Relaxed structures: Ti3Ir2Zn3

One point defect at a time was put into Ti3Ir2Zn3: Zn-on-Ti antisite; Ir-on-Ti antisite; Zn interstitial. The perfect cell has 24 atoms. Its lattice was held, and the atoms relaxed.

Ti3Ir2Zn3 (P-62m), relaxed in PBEsol:
{"group": "P-62m", "cell": {"a": 6.951, "c": 2.932}, "sites": [["Ir", "2d", "1/3", "2/3", 0.5], ["Ti", "3f", 0, 0.4113, 0], ["Zn", "3g", 0, 0.7757, 0.5]]}

A neutral Zn-on-Ti antisite in Ti3Ir2Zn3 (P-62m), 24-atom cell, relaxed in r2SCAN:
{"group": "Amm2", "cell": {"a": 8.857, "b": 12.114, "c": 6.994}, "sites": [["Ir", "4e", 0.5, 0.1653, 0.5021], ["Ir", "8f", 0.1646, 0.1652, 0.5033], ["Ti", "4c", 0.3293, 0, 0.4119], ["Ti", "4d", 0, 0.208, 0.7994], ["Ti", "8f", 0.3332, 0.2092, 0.7938], ["Zn", "2a", 0, 0, 0.3784], ["Zn", "2b", 0.5, 0, 0.775], ["Zn", "4c", 0.169, 0, 0.784], ["Zn", "4e", 0.5, 0.1112, 0.1112], ["Zn", "8f", 0.1722, 0.1152, 0.1103]]}

A neutral Zn-on-Ti antisite in Ti3Ir2Zn3 (P-62m), 24-atom cell, relaxed in PBEsol:
{"group": "Amm2", "cell": {"a": 8.795, "b": 12.039, "c": 6.951}, "sites": [["Ir", "4e", 0.5, 0.165, 0.5025], ["Ir", "8f", 0.1645, 0.1651, 0.5033], ["Ti", "4c", 0.3293, 0, 0.4093], ["Ti", "4d", 0, 0.2071, 0.8], ["Ti", "8f", 0.3331, 0.2081, 0.7955], ["Zn", "2a", 0, 0, 0.375], ["Zn", "2b", 0.5, 0, 0.7744], ["Zn", "4c", 0.1663, 0, 0.7819], ["Zn", "4e", 0.5, 0.112, 0.1122], ["Zn", "8f", 0.1718, 0.1158, 0.1109]]}

A neutral Ir-on-Ti antisite in Ti3Ir2Zn3 (P-62m), 24-atom cell, relaxed in r2SCAN:
{"group": "Amm2", "cell": {"a": 8.857, "b": 12.114, "c": 6.994}, "sites": [["Ir", "2a", 0, 0, 0.3595], ["Ir", "4e", 0.5, 0.1628, 0.5063], ["Ir", "8f", 0.164, 0.1663, 0.5067], ["Ti", "4c", 0.3262, 0, 0.4062], ["Ti", "4d", 0, 0.2117, 0.7967], ["Ti", "8f", 0.3311, 0.2109, 0.7996], ["Zn", "2b", 0.5, 0, 0.7789], ["Zn", "4c", 0.1591, 0, 0.7766], ["Zn", "4e", 0.5, 0.1109, 0.1147], ["Zn", "8f", 0.1623, 0.1138, 0.1089]]}

A neutral Ir-on-Ti antisite in Ti3Ir2Zn3 (P-62m), 24-atom cell, relaxed in PBEsol:
{"group": "Amm2", "cell": {"a": 8.795, "b": 12.039, "c": 6.951}, "sites": [["Ir", "2a", 0, 0, 0.3624], ["Ir", "4e", 0.5, 0.1632, 0.5058], ["Ir", "8f", 0.1642, 0.1667, 0.5059], ["Ti", "4c", 0.326, 0, 0.4048], ["Ti", "4d", 0, 0.2099, 0.7974], ["Ti", "8f", 0.3312, 0.2093, 0.8003], ["Zn", "2b", 0.5, 0, 0.7769], ["Zn", "4c", 0.1593, 0, 0.775], ["Zn", "4e", 0.5, 0.1116, 0.1153], ["Zn", "8f", 0.1625, 0.1141, 0.1098]]}

A neutral Zn interstitial in Ti3Ir2Zn3 (P-62m), 24-atom cell, relaxed in r2SCAN:
{"group": "P-62m", "cell": {"a": 6.994, "c": 8.857}, "sites": [["Ir", "2d", "1/3", "2/3", 0.5], ["Ir", "4h", "1/3", "2/3", 0.1649], ["Ti", "3f", 0, 0.607, 0], ["Ti", "6i", 0, 0.5835, 0.3359], ["Zn", "1a", 0, 0, 0], ["Zn", "3g", 0, 0.2212, 0.5], ["Zn", "6i", 0, 0.2437, 0.1908]]}

A neutral Zn interstitial in Ti3Ir2Zn3 (P-62m), 24-atom cell, relaxed in PBEsol:
{"group": "P-62m", "cell": {"a": 6.951, "c": 8.795}, "sites": [["Ir", "2d", "1/3", "2/3", 0.5], ["Ir", "4h", "1/3", "2/3", 0.1651], ["Ti", "3f", 0, 0.6073, 0], ["Ti", "6i", 0, 0.5862, 0.3359], ["Zn", "1a", 0, 0, 0], ["Zn", "3g", 0, 0.2224, 0.5], ["Zn", "6i", 0, 0.2455, 0.1905]]}
